Relaxed structures: Cd2Hg2Zn3Te7

In Cd2Hg2Zn3Te7, every Cd atom was replaced by Be, Mg or Pb. Each began in the structure of Cd2Hg2Zn3Te7, and the atoms and the lattice relaxed within its symmetry.

Cd2Hg2Zn3Te7 (R3m), relaxed in HSE06 (our DFT code):
{"group": "R3m", "cell": {"a": 4.514, "c": 77.58}, "sites": [["Cd", "3a", 0, 0, 0.5694], ["Cd", "3a", 0, 0, 0.7137], ["Hg", "3a", 0, 0, 0.2858], ["Hg", "3a", 0, 0, 0.4301], ["Te", "3a", 0, 0, 0.1101], ["Te", "3a", 0, 0, 0.2495], ["Te", "3a", 0, 0, 0.3938], ["Te", "3a", 0, 0, 0.5328], ["Te", "3a", 0, 0, 0.6771], ["Te", "3a", 0, 0, 0.8214], ["Te", "3a", 0, 0, 0.9659], ["Zn", "3a", 0, 0, 0.0001], ["Zn", "3a", 0, 0, 0.1444], ["Zn", "3a", 0, 0, 0.8558]]}

Cd2Hg2Zn3Te7 (R3m), relaxed in PBEsol (our DFT code):
{"group": "R3m", "cell": {"a": 4.462, "c": 76.772}, "sites": [["Cd", "3a", 0, 0, 0.5692], ["Cd", "3a", 0, 0, 0.7136], ["Hg", "3a", 0, 0, 0.2858], ["Hg", "3a", 0, 0, 0.4301], ["Te", "3a", 0, 0, 0.1104], ["Te", "3a", 0, 0, 0.2494], ["Te", "3a", 0, 0, 0.3938], ["Te", "3a", 0, 0, 0.5327], ["Te", "3a", 0, 0, 0.677], ["Te", "3a", 0, 0, 0.8214], ["Te", "3a", 0, 0, 0.9661], ["Zn", "3a", 0, 0, 0.0002], ["Zn", "3a", 0, 0, 0.1446], ["Zn", "3a", 0, 0, 0.8558]]}

Cd2Hg2Zn3Te7 (R3m), relaxed in r2SCAN (our DFT code):
{"group": "R3m", "cell": {"a": 4.501, "c": 77.547}, "sites": [["Cd", "3a", 0, 0, 0.5692], ["Cd", "3a", 0, 0, 0.7136], ["Hg", "3a", 0, 0, 0.2858], ["Hg", "3a", 0, 0, 0.4302], ["Te", "3a", 0, 0, 0.1105], ["Te", "3a", 0, 0, 0.2494], ["Te", "3a", 0, 0, 0.3938], ["Te", "3a", 0, 0, 0.5326], ["Te", "3a", 0, 0, 0.677], ["Te", "3a", 0, 0, 0.8214], ["Te", "3a", 0, 0, 0.9661], ["Zn", "3a", 0, 0, 0.0002], ["Zn", "3a", 0, 0, 0.1446], ["Zn", "3a", 0, 0, 0.8557]]}

Cd2Hg2Zn3Te7 (R3m), relaxed in SOGGA (VASP):
{"group": "R3m", "cell": {"a": 4.446, "c": 76.498}, "sites": [["Cd", "3a", 0, 0, 0.2865], ["Cd", "3a", 0, 0, 0.4309], ["Hg", "3a", 0, 0, 0.5698], ["Hg", "3a", 0, 0, 0.7142], ["Te", "3a", 0, 0, 0.0339], ["Te", "3a", 0, 0, 0.1786], ["Te", "3a", 0, 0, 0.323], ["Te", "3a", 0, 0, 0.4674], ["Te", "3a", 0, 0, 0.6062], ["Te", "3a", 0, 0, 0.7506], ["Te", "3a", 0, 0, 0.8895], ["Zn", "3a", 0, 0, 0.1442], ["Zn", "3a", 0, 0, 0.8553], ["Zn", "3a", 0, 0, 0.9998]]}

Cd2Hg2Zn3Te7 (R3m), relaxed in r2SCAN+rVV10 (our DFT code):
{"group": "R3m", "cell": {"a": 4.472, "c": 77.117}, "sites": [["Cd", "3a", 0, 0, 0.5691], ["Cd", "3a", 0, 0, 0.7135], ["Hg", "3a", 0, 0, 0.2857], ["Hg", "3a", 0, 0, 0.4301], ["Te", "3a", 0, 0, 0.1105], ["Te", "3a", 0, 0, 0.2494], ["Te", "3a", 0, 0, 0.3938], ["Te", "3a", 0, 0, 0.5326], ["Te", "3a", 0, 0, 0.677], ["Te", "3a", 0, 0, 0.8214], ["Te", "3a", 0, 0, 0.9661], ["Zn", "3a", 0, 0, 0.0002], ["Zn", "3a", 0, 0, 0.1446], ["Zn", "3a", 0, 0, 0.8557]]}

Cd2Hg2Zn3Te7 (R3m), relaxed in PBEsol0+SOC (our DFT code):
{"group": "R3m", "cell": {"a": 4.447, "c": 76.451}, "sites": [["Cd", "3a", 0, 0, 0.5694], ["Cd", "3a", 0, 0, 0.7137], ["Hg", "3a", 0, 0, 0.2859], ["Hg", "3a", 0, 0, 0.4301], ["Te", "3a", 0, 0, 0.11], ["Te", "3a", 0, 0, 0.2496], ["Te", "3a", 0, 0, 0.3939], ["Te", "3a", 0, 0, 0.5328], ["Te", "3a", 0, 0, 0.6771], ["Te", "3a", 0, 0, 0.8213], ["Te", "3a", 0, 0, 0.9658], ["Zn", "3a", 0, 0, 0.0001], ["Zn", "3a", 0, 0, 0.1444], ["Zn", "3a", 0, 0, 0.8558]]}

Be2Hg2Zn3Te7 (R3m), relaxed in PBEsol (our DFT code):
{"group": "R3m", "cell": {"a": 4.277, "c": 74.139}, "sites": [["Be", "3a", 0, 0, 0.5701], ["Be", "3a", 0, 0, 0.7131], ["Hg", "3a", 0, 0, 0.2833], ["Hg", "3a", 0, 0, 0.4263], ["Te", "3a", 0, 0, 0.1096], ["Te", "3a", 0, 0, 0.246], ["Te", "3a", 0, 0, 0.389], ["Te", "3a", 0, 0, 0.5374], ["Te", "3a", 0, 0, 0.6804], ["Te", "3a", 0, 0, 0.8234], ["Te", "3a", 0, 0, 0.9666], ["Zn", "3a", 0, 0, 0.0017], ["Zn", "3a", 0, 0, 0.1447], ["Zn", "3a", 0, 0, 0.8586]]}

Be2Hg2Zn3Te7 (R3m), relaxed in r2SCAN (our DFT code):
{"group": "R3m", "cell": {"a": 4.312, "c": 74.851}, "sites": [["Be", "3a", 0, 0, 0.5699], ["Be", "3a", 0, 0, 0.713], ["Hg", "3a", 0, 0, 0.2833], ["Hg", "3a", 0, 0, 0.4264], ["Te", "3a", 0, 0, 0.1097], ["Te", "3a", 0, 0, 0.246], ["Te", "3a", 0, 0, 0.3891], ["Te", "3a", 0, 0, 0.5373], ["Te", "3a", 0, 0, 0.6804], ["Te", "3a", 0, 0, 0.8234], ["Te", "3a", 0, 0, 0.9666], ["Zn", "3a", 0, 0, 0.0017], ["Zn", "3a", 0, 0, 0.1447], ["Zn", "3a", 0, 0, 0.8585]]}

Be2Hg2Zn3Te7 (R3m), relaxed in r2SCAN+rVV10 (our DFT code):
{"group": "R3m", "cell": {"a": 4.286, "c": 74.525}, "sites": [["Be", "3a", 0, 0, 0.287], ["Be", "3a", 0, 0, 0.43], ["Hg", "3a", 0, 0, 0.5737], ["Hg", "3a", 0, 0, 0.7168], ["Te", "3a", 0, 0, 0.0333], ["Te", "3a", 0, 0, 0.1766], ["Te", "3a", 0, 0, 0.3196], ["Te", "3a", 0, 0, 0.4627], ["Te", "3a", 0, 0, 0.6109], ["Te", "3a", 0, 0, 0.754], ["Te", "3a", 0, 0, 0.8903], ["Zn", "3a", 0, 0, 0.1415], ["Zn", "3a", 0, 0, 0.8552], ["Zn", "3a", 0, 0, 0.9984]]}

Be2Hg2Zn3Te7 (R3m), relaxed in PBEsol0+SOC (our DFT code):
{"group": "R3m", "cell": {"a": 4.265, "c": 73.842}, "sites": [["Be", "3a", 0, 0, 0.5703], ["Be", "3a", 0, 0, 0.7132], ["Hg", "3a", 0, 0, 0.2835], ["Hg", "3a", 0, 0, 0.4263], ["Te", "3a", 0, 0, 0.1092], ["Te", "3a", 0, 0, 0.2463], ["Te", "3a", 0, 0, 0.3892], ["Te", "3a", 0, 0, 0.5375], ["Te", "3a", 0, 0, 0.6804], ["Te", "3a", 0, 0, 0.8232], ["Te", "3a", 0, 0, 0.9663], ["Zn", "3a", 0, 0, 0.0016], ["Zn", "3a", 0, 0, 0.1445], ["Zn", "3a", 0, 0, 0.8586]]}

Mg2Hg2Zn3Te7 (R3m), relaxed in PBEsol (our DFT code) (doubtful: two programs disagree under PBEsol):
{"group": "R3m", "cell": {"a": 4.455, "c": 76.491}, "sites": [["Hg", "3a", 0, 0, 0.2856], ["Hg", "3a", 0, 0, 0.4299], ["Mg", "3a", 0, 0, 0.5696], ["Mg", "3a", 0, 0, 0.7139], ["Te", "3a", 0, 0, 0.1103], ["Te", "3a", 0, 0, 0.249], ["Te", "3a", 0, 0, 0.3933], ["Te", "3a", 0, 0, 0.533], ["Te", "3a", 0, 0, 0.6772], ["Te", "3a", 0, 0, 0.8215], ["Te", "3a", 0, 0, 0.966], ["Zn", "3a", 0, 0, 0.0003], ["Zn", "3a", 0, 0, 0.1446], ["Zn", "3a", 0, 0, 0.8559]]}

Mg2Hg2Zn3Te7 (R3m), relaxed in r2SCAN (our DFT code) (doubtful: two programs disagree under PBEsol):
{"group": "R3m", "cell": {"a": 4.487, "c": 77.042}, "sites": [["Hg", "3a", 0, 0, 0.5703], ["Hg", "3a", 0, 0, 0.7145], ["Mg", "3a", 0, 0, 0.2861], ["Mg", "3a", 0, 0, 0.4303], ["Te", "3a", 0, 0, 0.034], ["Te", "3a", 0, 0, 0.1785], ["Te", "3a", 0, 0, 0.3226], ["Te", "3a", 0, 0, 0.4668], ["Te", "3a", 0, 0, 0.607], ["Te", "3a", 0, 0, 0.7512], ["Te", "3a", 0, 0, 0.8897], ["Zn", "3a", 0, 0, 0.144], ["Zn", "3a", 0, 0, 0.8554], ["Zn", "3a", 0, 0, 0.9997]]}

Mg2Hg2Zn3Te7 (R3m), relaxed in r2SCAN+rVV10 (our DFT code):
{"group": "R3m", "cell": {"a": 4.461, "c": 76.645}, "sites": [["Hg", "3a", 0, 0, 0.2855], ["Hg", "3a", 0, 0, 0.4298], ["Mg", "3a", 0, 0, 0.5696], ["Mg", "3a", 0, 0, 0.7139], ["Te", "3a", 0, 0, 0.1103], ["Te", "3a", 0, 0, 0.2488], ["Te", "3a", 0, 0, 0.3931], ["Te", "3a", 0, 0, 0.5332], ["Te", "3a", 0, 0, 0.6774], ["Te", "3a", 0, 0, 0.8215], ["Te", "3a", 0, 0, 0.966], ["Zn", "3a", 0, 0, 0.0003], ["Zn", "3a", 0, 0, 0.1447], ["Zn", "3a", 0, 0, 0.856]]}

Mg2Hg2Zn3Te7 (R3m), relaxed in PBEsol0+SOC (our DFT code):
{"group": "R3m", "cell": {"a": 4.437, "c": 76.148}, "sites": [["Hg", "3a", 0, 0, 0.2857], ["Hg", "3a", 0, 0, 0.4299], ["Mg", "3a", 0, 0, 0.5698], ["Mg", "3a", 0, 0, 0.7139], ["Te", "3a", 0, 0, 0.1099], ["Te", "3a", 0, 0, 0.2492], ["Te", "3a", 0, 0, 0.3934], ["Te", "3a", 0, 0, 0.5332], ["Te", "3a", 0, 0, 0.6773], ["Te", "3a", 0, 0, 0.8214], ["Te", "3a", 0, 0, 0.9657], ["Zn", "3a", 0, 0, 0.0002], ["Zn", "3a", 0, 0, 0.1444], ["Zn", "3a", 0, 0, 0.856]]}

Pb2Hg2Zn3Te7 (R3m), unstable to distortion according to a learned potential, relaxed in PBEsol (our DFT code):
{"group": "R3m", "cell": {"a": 4.453, "c": 83.89}, "sites": [["Hg", "3a", 0, 0, 0.2877], ["Hg", "3a", 0, 0, 0.4339], ["Pb", "3a", 0, 0, 0.5677], ["Pb", "3a", 0, 0, 0.714], ["Te", "3a", 0, 0, 0.1124], ["Te", "3a", 0, 0, 0.2537], ["Te", "3a", 0, 0, 0.3999], ["Te", "3a", 0, 0, 0.5275], ["Te", "3a", 0, 0, 0.6737], ["Te", "3a", 0, 0, 0.8197], ["Te", "3a", 0, 0, 0.9662], ["Zn", "3a", 0, 0, 0.1443], ["Zn", "3a", 0, 0, 0.8516], ["Zn", "3a", 0, 0, 0.9979]]}

Pb2Hg2Zn3Te7 (R3m), unstable to distortion according to a learned potential, relaxed in r2SCAN (our DFT code):
{"group": "R3m", "cell": {"a": 4.49, "c": 84.951}, "sites": [["Hg", "3a", 0, 0, 0.5659], ["Hg", "3a", 0, 0, 0.7122], ["Pb", "3a", 0, 0, 0.2858], ["Pb", "3a", 0, 0, 0.4321], ["Te", "3a", 0, 0, 0.0339], ["Te", "3a", 0, 0, 0.1804], ["Te", "3a", 0, 0, 0.3265], ["Te", "3a", 0, 0, 0.4727], ["Te", "3a", 0, 0, 0.6001], ["Te", "3a", 0, 0, 0.7463], ["Te", "3a", 0, 0, 0.8876], ["Zn", "3a", 0, 0, 0.0022], ["Zn", "3a", 0, 0, 0.1486], ["Zn", "3a", 0, 0, 0.8558]]}

Pb2Hg2Zn3Te7 (R3m), unstable to distortion according to a learned potential, relaxed in SOGGA (VASP):
{"group": "R3m", "cell": {"a": 4.433, "c": 83.638}, "sites": [["Hg", "3a", 0, 0, 0.5661], ["Hg", "3a", 0, 0, 0.7123], ["Pb", "3a", 0, 0, 0.2861], ["Pb", "3a", 0, 0, 0.4323], ["Te", "3a", 0, 0, 0.0338], ["Te", "3a", 0, 0, 0.1803], ["Te", "3a", 0, 0, 0.3263], ["Te", "3a", 0, 0, 0.4726], ["Te", "3a", 0, 0, 0.6], ["Te", "3a", 0, 0, 0.7463], ["Te", "3a", 0, 0, 0.8875], ["Zn", "3a", 0, 0, 0.0021], ["Zn", "3a", 0, 0, 0.1485], ["Zn", "3a", 0, 0, 0.8557]]}

Pb2Hg2Zn3Te7 (R3m), unstable to distortion according to a learned potential, relaxed in r2SCAN+rVV10 (our DFT code):
{"group": "R3m", "cell": {"a": 4.456, "c": 84.475}, "sites": [["Hg", "3a", 0, 0, 0.2877], ["Hg", "3a", 0, 0, 0.434], ["Pb", "3a", 0, 0, 0.5677], ["Pb", "3a", 0, 0, 0.714], ["Te", "3a", 0, 0, 0.1125], ["Te", "3a", 0, 0, 0.2537], ["Te", "3a", 0, 0, 0.4], ["Te", "3a", 0, 0, 0.5273], ["Te", "3a", 0, 0, 0.6736], ["Te", "3a", 0, 0, 0.8196], ["Te", "3a", 0, 0, 0.9662], ["Zn", "3a", 0, 0, 0.1443], ["Zn", "3a", 0, 0, 0.8515], ["Zn", "3a", 0, 0, 0.9978]]}

Pb2Hg2Zn3Te7 (R3m), unstable to distortion according to a learned potential, relaxed in PBEsol0+SOC (our DFT code):
{"group": "R3m", "cell": {"a": 4.433, "c": 83.881}, "sites": [["Hg", "3a", 0, 0, 0.2879], ["Hg", "3a", 0, 0, 0.4341], ["Pb", "3a", 0, 0, 0.5682], ["Pb", "3a", 0, 0, 0.7143], ["Te", "3a", 0, 0, 0.1121], ["Te", "3a", 0, 0, 0.2539], ["Te", "3a", 0, 0, 0.4001], ["Te", "3a", 0, 0, 0.5273], ["Te", "3a", 0, 0, 0.6735], ["Te", "3a", 0, 0, 0.8194], ["Te", "3a", 0, 0, 0.9658], ["Zn", "3a", 0, 0, 0.1441], ["Zn", "3a", 0, 0, 0.8515], ["Zn", "3a", 0, 0, 0.9978]]}

Pb2Hg2Zn3Te7 (R3m), held on the lattice of Cd2Hg2Zn3Te7, relaxed in HSE06 (our DFT code):
{"group": "R3m", "cell": {"a": 4.514, "c": 77.582}, "sites": [["Hg", "3a", 0, 0, 0.2889], ["Hg", "3a", 0, 0, 0.4348], ["Pb", "3a", 0, 0, 0.5676], ["Pb", "3a", 0, 0, 0.7136], ["Te", "3a", 0, 0, 0.1116], ["Te", "3a", 0, 0, 0.2531], ["Te", "3a", 0, 0, 0.3991], ["Te", "3a", 0, 0, 0.5269], ["Te", "3a", 0, 0, 0.6729], ["Te", "3a", 0, 0, 0.8191], ["Te", "3a", 0, 0, 0.9656], ["Zn", "3a", 0, 0, 0.1451], ["Zn", "3a", 0, 0, 0.8527], ["Zn", "3a", 0, 0, 0.999]]}

Pb2Hg2Zn3Te7 (R3m), held on the lattice of Cd2Hg2Zn3Te7, relaxed in PBEsol (our DFT code):
{"group": "R3m", "cell": {"a": 4.462, "c": 76.772}, "sites": [["Hg", "3a", 0, 0, 0.2888], ["Hg", "3a", 0, 0, 0.4348], ["Pb", "3a", 0, 0, 0.5672], ["Pb", "3a", 0, 0, 0.7132], ["Te", "3a", 0, 0, 0.112], ["Te", "3a", 0, 0, 0.2531], ["Te", "3a", 0, 0, 0.399], ["Te", "3a", 0, 0, 0.5266], ["Te", "3a", 0, 0, 0.6726], ["Te", "3a", 0, 0, 0.8192], ["Te", "3a", 0, 0, 0.966], ["Zn", "3a", 0, 0, 0.1455], ["Zn", "3a", 0, 0, 0.8528], ["Zn", "3a", 0, 0, 0.9994]]}

Pb2Hg2Zn3Te7 (R3m), held on the lattice of Cd2Hg2Zn3Te7, relaxed in r2SCAN (our DFT code):
{"group": "R3m", "cell": {"a": 4.501, "c": 77.544}, "sites": [["Hg", "3a", 0, 0, 0.5651], ["Hg", "3a", 0, 0, 0.7111], ["Pb", "3a", 0, 0, 0.2866], ["Pb", "3a", 0, 0, 0.4326], ["Te", "3a", 0, 0, 0.0342], ["Te", "3a", 0, 0, 0.1809], ["Te", "3a", 0, 0, 0.3273], ["Te", "3a", 0, 0, 0.4733], ["Te", "3a", 0, 0, 0.6009], ["Te", "3a", 0, 0, 0.7469], ["Te", "3a", 0, 0, 0.8881], ["Zn", "3a", 0, 0, 0.0009], ["Zn", "3a", 0, 0, 0.1474], ["Zn", "3a", 0, 0, 0.8548]]}

Pb2Hg2Zn3Te7 (R3m), held on the lattice of Cd2Hg2Zn3Te7, relaxed in r2SCAN+rVV10 (our DFT code):
{"group": "R3m", "cell": {"a": 4.472, "c": 77.114}, "sites": [["Hg", "3a", 0, 0, 0.5651], ["Hg", "3a", 0, 0, 0.7111], ["Pb", "3a", 0, 0, 0.2867], ["Pb", "3a", 0, 0, 0.4328], ["Te", "3a", 0, 0, 0.0341], ["Te", "3a", 0, 0, 0.1809], ["Te", "3a", 0, 0, 0.3274], ["Te", "3a", 0, 0, 0.4734], ["Te", "3a", 0, 0, 0.6008], ["Te", "3a", 0, 0, 0.7468], ["Te", "3a", 0, 0, 0.888], ["Zn", "3a", 0, 0, 0.0008], ["Zn", "3a", 0, 0, 0.1473], ["Zn", "3a", 0, 0, 0.8546]]}

Pb2Hg2Zn3Te7 (R3m), held on the lattice of Cd2Hg2Zn3Te7, relaxed in PBEsol0+SOC (our DFT code):
{"group": "R3m", "cell": {"a": 4.446, "c": 76.442}, "sites": [["Hg", "3a", 0, 0, 0.289], ["Hg", "3a", 0, 0, 0.4349], ["Pb", "3a", 0, 0, 0.5675], ["Pb", "3a", 0, 0, 0.7135], ["Te", "3a", 0, 0, 0.1116], ["Te", "3a", 0, 0, 0.2532], ["Te", "3a", 0, 0, 0.3992], ["Te", "3a", 0, 0, 0.5267], ["Te", "3a", 0, 0, 0.6726], ["Te", "3a", 0, 0, 0.819], ["Te", "3a", 0, 0, 0.9656], ["Zn", "3a", 0, 0, 0.1453], ["Zn", "3a", 0, 0, 0.8527], ["Zn", "3a", 0, 0, 0.9991]]}
